Relaxed structures: Mo3Ru6Co

The amount of Cr in Mo3Ru6Co was varied, by putting it in place of one Mo atom (site 1 of 3) in cells of 30 and 20 atoms. In each cell the atoms and the lattice relaxed.

Mo3Ru6Co (P3m1), spin-polarized, relaxed in r2SCAN:
{"group": "P3m1", "cell": {"a": 2.724, "c": 21.722}, "sites": [["Co", "1b", "1/3", "2/3", 0.6548], ["Mo", "1b", "1/3", "2/3", 0.4606], ["Mo", "1c", "2/3", "1/3", 0.3462], ["Mo", "1c", "2/3", "1/3", 0.9472], ["Ru", "1b", "1/3", "2/3", 0.0491], ["Ru", "1b", "1/3", "2/3", 0.2455], ["Ru", "1b", "1/3", "2/3", 0.8439], ["Ru", "1c", "2/3", "1/3", 0.1468], ["Ru", "1c", "2/3", "1/3", 0.5589], ["Ru", "1c", "2/3", "1/3", 0.7471]]}

Cr substituting for Mo (site 1 of 3) in Mo3Ru6Co (P3m1), 11.1% Cr, spin-polarized, relaxed in PBEsol:
{"group": "P31m", "cell": {"a": 4.679, "c": 21.491}, "sites": [["Co", "3c", 0, 0.6659, 0.6534], ["Cr", "1a", 0, 0, 0.3454], ["Mo", "1a", 0, 0, 0.9472], ["Mo", "2b", "1/3", "2/3", 0.3475], ["Mo", "2b", "1/3", "2/3", 0.9471], ["Mo", "3c", 0, 0.6706, 0.4587], ["Ru", "1a", 0, 0, 0.1479], ["Ru", "1a", 0, 0, 0.5594], ["Ru", "1a", 0, 0, 0.7454], ["Ru", "2b", "1/3", "2/3", 0.1488], ["Ru", "2b", "1/3", "2/3", 0.5584], ["Ru", "2b", "1/3", "2/3", 0.7454], ["Ru", "3c", 0, 0.6664, 0.0498], ["Ru", "3c", 0, 0.6667, 0.8433], ["Ru", "3c", 0, 0.6708, 0.2482]]}

Cr substituting for Mo (site 1 of 3) in Mo3Ru6Co (P3m1), 11.1% Cr, spin-polarized, relaxed in r2SCAN (doubtful):
{"group": "P31m", "cell": {"a": 4.71, "c": 21.661}, "sites": [["Co", "3c", 0, 0.6658, 0.654], ["Cr", "1a", 0, 0, 0.346], ["Mo", "1a", 0, 0, 0.9471], ["Mo", "2b", "1/3", "2/3", 0.3467], ["Mo", "2b", "1/3", "2/3", 0.9476], ["Mo", "3c", 0, 0.6699, 0.459], ["Ru", "1a", 0, 0, 0.1475], ["Ru", "1a", 0, 0, 0.5585], ["Ru", "1a", 0, 0, 0.7466], ["Ru", "2b", "1/3", "2/3", 0.1487], ["Ru", "2b", "1/3", "2/3", 0.5574], ["Ru", "2b", "1/3", "2/3", 0.7467], ["Ru", "3c", 0, 0.6668, 0.8439], ["Ru", "3c", 0, 0.6669, 0.0498], ["Ru", "3c", 0, 0.6682, 0.2468]]}

Cr substituting for Mo (site 1 of 3) in Mo3Ru6Co (P3m1), 16.7% Cr, spin-polarized, relaxed in PBEsol:
20
Lattice="-1.3501 2.3384 0 -1.3501 -2.3384 0 0 0 42.8347" pbc="T T T"
Ru -1.35 -0.779 1.181
Ru -1.35 0.779 3.303
Ru -1.35 -0.779 5.461
Cr -1.35 0.779 7.429
Mo -1.35 -0.779 9.695
Ru -1.35 0.779 11.85
Co -1.35 -0.779 13.877
Ru -1.35 0.779 15.854
Ru -1.35 -0.779 17.956
Mo -1.35 0.779 20.194
Ru -1.35 -0.779 22.404
Ru -1.35 0.779 24.525
Ru -1.35 -0.779 26.661
Mo -1.35 0.779 28.848
Mo -1.35 -0.779 31.31
Ru -1.35 0.779 33.458
Co -1.35 -0.779 35.492
Ru -1.35 0.779 37.468
Ru -1.35 -0.779 39.57
Mo -1.35 0.779 41.811

Cr substituting for Mo (site 1 of 3) in Mo3Ru6Co (P3m1), 16.7% Cr, spin-polarized, relaxed in r2SCAN (doubtful):
20
Lattice="-1.3614 2.358 0 -1.3614 -2.358 0 0 0 43.1101" pbc="T T T"
Ru -1.361 -0.786 1.178
Ru -1.361 0.786 3.316
Ru -1.361 -0.786 5.439
Cr -1.361 0.786 7.502
Mo -1.361 -0.786 9.772
Ru -1.361 0.786 11.906
Co -1.361 -0.786 13.987
Ru -1.361 0.786 15.995
Ru -1.361 -0.786 18.096
Mo -1.361 0.786 20.343
Ru -1.361 -0.786 22.558
Ru -1.361 0.786 24.682
Ru -1.361 -0.786 26.826
Mo -1.361 0.786 29.014
Mo -1.361 -0.786 31.5
Ru -1.361 0.786 33.637
Co -1.361 -0.786 35.719
Ru -1.361 0.786 37.727
Ru -1.361 -0.786 39.829
Mo -1.361 0.786 42.074
